Relaxed structures: Nb8CN3

In Nb8CN3, one N atom in 12 (site 2 of 2) was replaced by O, P or Cl. All runs used one cell of 48 atoms, in which the atoms and the lattice relaxed.

Nb8CN3 (P-3m1), relaxed in r2SCAN:
{"group": "P-3m1", "cell": {"a": 3.129, "c": 19.525}, "sites": [["C", "1a", 0, 0, 0], ["N", "1b", 0, 0, 0.5], ["N", "2c", 0, 0, 0.2513], ["Nb", "2d", "1/3", "2/3", 0.1899], ["Nb", "2d", "1/3", "2/3", 0.4382], ["Nb", "2d", "1/3", "2/3", 0.6867], ["Nb", "2d", "1/3", "2/3", 0.9364]]}

Nb8CN3 (P-3m1), relaxed in PBEsol:
{"group": "P-3m1", "cell": {"a": 3.114, "c": 19.34}, "sites": [["C", "1a", 0, 0, 0], ["N", "1b", 0, 0, 0.5], ["N", "2c", 0, 0, 0.2514], ["Nb", "2d", "1/3", "2/3", 0.1905], ["Nb", "2d", "1/3", "2/3", 0.4388], ["Nb", "2d", "1/3", "2/3", 0.6871], ["Nb", "2d", "1/3", "2/3", 0.9364]]}

Nb8CN3 (P-3m1), relaxed in HSE06:
{"group": "P-3m1", "cell": {"a": 3.113, "c": 19.395}, "sites": [["C", "1a", 0, 0, 0], ["N", "1b", 0, 0, 0.5], ["N", "2c", 0, 0, 0.2515], ["Nb", "2d", "1/3", "2/3", 0.1906], ["Nb", "2d", "1/3", "2/3", 0.4388], ["Nb", "2d", "1/3", "2/3", 0.687], ["Nb", "2d", "1/3", "2/3", 0.9365]]}

Nb8CN3 (P-3m1), relaxed in HSE12:
{"group": "P-3m1", "cell": {"a": 3.108, "c": 19.38}, "sites": [["C", "1a", 0, 0, 0], ["N", "1b", 0, 0, 0.5], ["N", "2c", 0, 0, 0.2516], ["Nb", "2d", "1/3", "2/3", 0.0635], ["Nb", "2d", "1/3", "2/3", 0.313], ["Nb", "2d", "1/3", "2/3", 0.5612], ["Nb", "2d", "1/3", "2/3", 0.8094]]}

O substituting for N (site 2 of 2) in Nb8CN3 (P-3m1), 1 in 12, relaxed in r2SCAN:
{"group": "P-3m1", "cell": {"a": 6.257, "c": 19.536}, "sites": [["C", "1a", 0, 0, 0], ["C", "3e", 0, 0.5, 0], ["N", "2c", 0, 0, 0.2511], ["N", "3f", 0, 0.5, 0.5], ["N", "6i", 0.0014, 0.5007, 0.2512], ["Nb", "2d", "1/3", "2/3", 0.1891], ["Nb", "2d", "1/3", "2/3", 0.4386], ["Nb", "2d", "1/3", "2/3", 0.6867], ["Nb", "2d", "1/3", "2/3", 0.9363], ["Nb", "6i", 0.1666, 0.3331, 0.0636], ["Nb", "6i", 0.1667, 0.3334, 0.313], ["Nb", "6i", 0.1668, 0.3337, 0.81], ["Nb", "6i", 0.1706, 0.3412, 0.5628], ["O", "1b", 0, 0, 0.5]]}

O substituting for N (site 2 of 2) in Nb8CN3 (P-3m1), 1 in 12, relaxed in PBEsol:
{"group": "P-3m1", "cell": {"a": 6.23, "c": 19.334}, "sites": [["C", "1a", 0, 0, 0], ["C", "3e", 0, 0.5, 0], ["N", "2c", 0, 0, 0.2513], ["N", "3f", 0, 0.5, 0.5], ["N", "6i", 0.0007, 0.5004, 0.2514], ["Nb", "2d", "1/3", "2/3", 0.1901], ["Nb", "2d", "1/3", "2/3", 0.439], ["Nb", "2d", "1/3", "2/3", 0.6867], ["Nb", "2d", "1/3", "2/3", 0.9364], ["Nb", "6i", 0.1666, 0.3332, 0.0635], ["Nb", "6i", 0.1667, 0.3333, 0.3128], ["Nb", "6i", 0.1668, 0.3336, 0.8093], ["Nb", "6i", 0.17, 0.3399, 0.5619], ["O", "1b", 0, 0, 0.5]]}

O substituting for N (site 2 of 2) in Nb8CN3 (P-3m1), 1 in 12, relaxed in HSE06:
{"group": "P-3m1", "cell": {"a": 6.229, "c": 19.391}, "sites": [["C", "1a", 0, 0, 0], ["C", "3e", 0, 0.5, 0], ["N", "2c", 0, 0, 0.2514], ["N", "3f", 0, 0.5, 0.5], ["N", "6i", 0.0013, 0.5007, 0.2515], ["Nb", "2d", "1/3", "2/3", 0.1899], ["Nb", "2d", "1/3", "2/3", 0.4393], ["Nb", "2d", "1/3", "2/3", 0.6868], ["Nb", "2d", "1/3", "2/3", 0.9365], ["Nb", "6i", 0.1666, 0.3331, 0.0634], ["Nb", "6i", 0.1667, 0.3334, 0.3128], ["Nb", "6i", 0.1668, 0.3337, 0.8092], ["Nb", "6i", 0.1703, 0.3407, 0.5621], ["O", "1b", 0, 0, 0.5]]}

O substituting for N (site 2 of 2) in Nb8CN3 (P-3m1), 1 in 12, relaxed in HSE12:
{"group": "P-3m1", "cell": {"a": 6.219, "c": 19.376}, "sites": [["C", "1a", 0, 0, 0], ["C", "3e", 0, 0.5, 0], ["N", "2c", 0, 0, 0.2514], ["N", "3f", 0, 0.5, 0.5], ["N", "6i", 0.0016, 0.5008, 0.2516], ["Nb", "2d", "1/3", "2/3", 0.1898], ["Nb", "2d", "1/3", "2/3", 0.4394], ["Nb", "2d", "1/3", "2/3", 0.6869], ["Nb", "2d", "1/3", "2/3", 0.9364], ["Nb", "6i", 0.1665, 0.3331, 0.0634], ["Nb", "6i", 0.1667, 0.3334, 0.3128], ["Nb", "6i", 0.1668, 0.3337, 0.8091], ["Nb", "6i", 0.1704, 0.3408, 0.5621], ["O", "1b", 0, 0, 0.5]]}

P substituting for N (site 2 of 2) in Nb8CN3 (P-3m1), 1 in 12, relaxed in r2SCAN:
{"group": "P-3m1", "cell": {"a": 6.301, "c": 19.584}, "sites": [["C", "1a", 0, 0, 0], ["C", "3e", 0, 0.5, 0], ["N", "2c", 0, 0, 0.2497], ["N", "3f", 0, 0.5, 0.5], ["N", "6i", 0.0028, 0.5014, 0.2494], ["Nb", "2d", "1/3", "2/3", 0.1882], ["Nb", "2d", "1/3", "2/3", 0.4379], ["Nb", "2d", "1/3", "2/3", 0.6904], ["Nb", "2d", "1/3", "2/3", 0.9368], ["Nb", "6i", 0.1665, 0.333, 0.0629], ["Nb", "6i", 0.1667, 0.3334, 0.8111], ["Nb", "6i", 0.167, 0.334, 0.3111], ["Nb", "6i", 0.1759, 0.3519, 0.5664], ["P", "1b", 0, 0, 0.5]]}

P substituting for N (site 2 of 2) in Nb8CN3 (P-3m1), 1 in 12, relaxed in PBEsol:
{"group": "P-3m1", "cell": {"a": 6.267, "c": 19.416}, "sites": [["C", "1a", 0, 0, 0], ["C", "3e", 0, 0.5, 0], ["N", "2c", 0, 0, 0.2498], ["N", "3f", 0, 0.5, 0.5], ["N", "6i", 0.0022, 0.5011, 0.2494], ["Nb", "2d", "1/3", "2/3", 0.1888], ["Nb", "2d", "1/3", "2/3", 0.4386], ["Nb", "2d", "1/3", "2/3", 0.6907], ["Nb", "2d", "1/3", "2/3", 0.937], ["Nb", "6i", 0.1665, 0.3331, 0.0628], ["Nb", "6i", 0.1667, 0.3333, 0.8106], ["Nb", "6i", 0.1669, 0.3339, 0.3106], ["Nb", "6i", 0.1763, 0.3526, 0.5661], ["P", "1b", 0, 0, 0.5]]}

P substituting for N (site 2 of 2) in Nb8CN3 (P-3m1), 1 in 12, relaxed in HSE06:
{"group": "P-3m1", "cell": {"a": 6.269, "c": 19.467}, "sites": [["C", "1a", 0, 0, 0], ["C", "3e", 0, 0.5, 0], ["N", "2c", 0, 0, 0.2498], ["N", "3f", 0, 0.5, 0.5], ["N", "6i", 0.0033, 0.5017, 0.2496], ["Nb", "2d", "1/3", "2/3", 0.1886], ["Nb", "2d", "1/3", "2/3", 0.4387], ["Nb", "2d", "1/3", "2/3", 0.6911], ["Nb", "2d", "1/3", "2/3", 0.937], ["Nb", "6i", 0.1664, 0.3329, 0.0627], ["Nb", "6i", 0.1667, 0.3334, 0.8104], ["Nb", "6i", 0.167, 0.3339, 0.3107], ["Nb", "6i", 0.1762, 0.3524, 0.5658], ["P", "1b", 0, 0, 0.5]]}

P substituting for N (site 2 of 2) in Nb8CN3 (P-3m1), 1 in 12, relaxed in HSE12:
{"group": "P-3m1", "cell": {"a": 6.26, "c": 19.451}, "sites": [["C", "1a", 0, 0, 0], ["C", "3e", 0, 0.5, 0], ["N", "2c", 0, 0, 0.2498], ["N", "3f", 0, 0.5, 0.5], ["N", "6i", 0.0039, 0.502, 0.2497], ["Nb", "2d", "1/3", "2/3", 0.1885], ["Nb", "2d", "1/3", "2/3", 0.4388], ["Nb", "2d", "1/3", "2/3", 0.6913], ["Nb", "2d", "1/3", "2/3", 0.937], ["Nb", "6i", 0.1664, 0.3328, 0.0627], ["Nb", "6i", 0.1667, 0.3335, 0.8103], ["Nb", "6i", 0.167, 0.334, 0.3108], ["Nb", "6i", 0.1762, 0.3524, 0.5657], ["P", "1b", 0, 0, 0.5]]}

Cl substituting for N (site 2 of 2) in Nb8CN3 (P-3m1), 1 in 12, relaxed in r2SCAN:
{"group": "P-3m1", "cell": {"a": 6.268, "c": 19.797}, "sites": [["C", "1a", 0, 0, 0], ["C", "3e", 0, 0.5, 0], ["Cl", "1b", 0, 0, 0.5], ["N", "2c", 0, 0, 0.2481], ["N", "3f", 0, 0.5, 0.5], ["N", "6i", 0.0058, 0.5029, 0.2481], ["Nb", "2d", "1/3", "2/3", 0.1858], ["Nb", "2d", "1/3", "2/3", 0.4378], ["Nb", "2d", "1/3", "2/3", 0.694], ["Nb", "2d", "1/3", "2/3", 0.9372], ["Nb", "6i", 0.1664, 0.3328, 0.0626], ["Nb", "6i", 0.1665, 0.3329, 0.8124], ["Nb", "6i", 0.1671, 0.3342, 0.3096], ["Nb", "6i", 0.1845, 0.369, 0.5705]]}

Cl substituting for N (site 2 of 2) in Nb8CN3 (P-3m1), 1 in 12, relaxed in PBEsol:
{"group": "P-3m1", "cell": {"a": 6.244, "c": 19.521}, "sites": [["C", "1a", 0, 0, 0], ["C", "3e", 0, 0.5, 0], ["Cl", "1b", 0, 0, 0.5], ["N", "2c", 0, 0, 0.2491], ["N", "3f", 0, 0.5, 0.5], ["N", "6i", 0.0039, 0.5019, 0.2489], ["Nb", "2d", "1/3", "2/3", 0.1876], ["Nb", "2d", "1/3", "2/3", 0.4386], ["Nb", "2d", "1/3", "2/3", 0.6921], ["Nb", "2d", "1/3", "2/3", 0.9371], ["Nb", "6i", 0.1664, 0.3329, 0.0627], ["Nb", "6i", 0.1666, 0.3333, 0.8112], ["Nb", "6i", 0.167, 0.3339, 0.3101], ["Nb", "6i", 0.1806, 0.3613, 0.5683]]}

Cl substituting for N (site 2 of 2) in Nb8CN3 (P-3m1), 1 in 12, relaxed in HSE06:
{"group": "P-3m1", "cell": {"a": 6.234, "c": 19.683}, "sites": [["C", "1a", 0, 0, 0], ["C", "3e", 0, 0.5, 0], ["Cl", "1b", 0, 0, 0.5], ["N", "2c", 0, 0, 0.2481], ["N", "3f", 0, 0.5, 0.5], ["N", "6i", 0.0061, 0.5031, 0.2482], ["Nb", "2d", "1/3", "2/3", 0.1861], ["Nb", "2d", "1/3", "2/3", 0.4387], ["Nb", "2d", "1/3", "2/3", 0.6944], ["Nb", "2d", "1/3", "2/3", 0.9374], ["Nb", "6i", 0.1663, 0.3326, 0.0624], ["Nb", "6i", 0.1665, 0.333, 0.8118], ["Nb", "6i", 0.1672, 0.3344, 0.3093], ["Nb", "6i", 0.1843, 0.3687, 0.57]]}

Cl substituting for N (site 2 of 2) in Nb8CN3 (P-3m1), 1 in 12, relaxed in HSE12:
{"group": "P-3m1", "cell": {"a": 6.223, "c": 19.691}, "sites": [["C", "1a", 0, 0, 0], ["C", "3e", 0, 0.5, 0], ["Cl", "1b", 0, 0, 0.5], ["N", "2c", 0, 0, 0.2479], ["N", "3f", 0, 0.5, 0.5], ["N", "6i", 0.0071, 0.5035, 0.2481], ["Nb", "2d", "1/3", "2/3", 0.1857], ["Nb", "2d", "1/3", "2/3", 0.439], ["Nb", "2d", "1/3", "2/3", 0.6952], ["Nb", "2d", "1/3", "2/3", 0.9374], ["Nb", "6i", 0.1663, 0.3325, 0.0623], ["Nb", "6i", 0.1665, 0.333, 0.8118], ["Nb", "6i", 0.1673, 0.3346, 0.3091], ["Nb", "6i", 0.1851, 0.3701, 0.5703]]}
